Relaxed structures: BiSBr

A uniaxial stress strained BiSBr along [001]. Positive strain is tensile. The atoms and the rest of the lattice relaxed, so that the only stress is the imposed one.

BiSBr (Pnma), -2.4% uniaxial strain along [001], relaxed in PBE+D3(BJ) (GPAW):
{"group": "Pnma", "cell": {"a": 8.216, "b": 4.087, "c": 9.484}, "sites": [["Bi", "4c", 0.1431, 0.75, 0.1336], ["Br", "4c", 0.0057, 0.75, 0.6679], ["S", "4c", 0.1641, 0.25, 0.9434]]}

BiSBr (Pnma), -1.2% uniaxial strain along [001], relaxed in PBE+D3(BJ) (GPAW):
{"group": "Pnma", "cell": {"a": 8.187, "b": 4.069, "c": 9.601}, "sites": [["Bi", "4c", 0.1426, 0.75, 0.133], ["Br", "4c", 0.0077, 0.75, 0.6697], ["S", "4c", 0.1654, 0.25, 0.9444]]}

BiSBr (Pnma), +1.2% uniaxial strain along [001], relaxed in PBE+D3(BJ) (GPAW):
{"group": "Pnma", "cell": {"a": 8.125, "b": 4.041, "c": 9.834}, "sites": [["Bi", "4c", 0.1416, 0.75, 0.1313], ["Br", "4c", 0.0111, 0.75, 0.6739], ["S", "4c", 0.1681, 0.25, 0.9464]]}

BiSBr (Pnma), +2.4% uniaxial strain along [001], relaxed in PBE+D3(BJ) (GPAW):
{"group": "Pnma", "cell": {"a": 8.092, "b": 4.031, "c": 9.951}, "sites": [["Bi", "4c", 0.1412, 0.75, 0.1304], ["Br", "4c", 0.0126, 0.75, 0.6761], ["S", "4c", 0.1696, 0.25, 0.9474]]}

BiSBr (Pnma), +2.4% uniaxial strain along [001], other dimensions held, relaxed in PBE+D3(BJ) (GPAW):
{"group": "Pnma", "cell": {"a": 8.156, "b": 4.054, "c": 9.951}, "sites": [["Bi", "4c", 0.1385, 0.75, 0.131], ["Br", "4c", 0.0129, 0.75, 0.6765], ["S", "4c", 0.1688, 0.25, 0.9485]]}
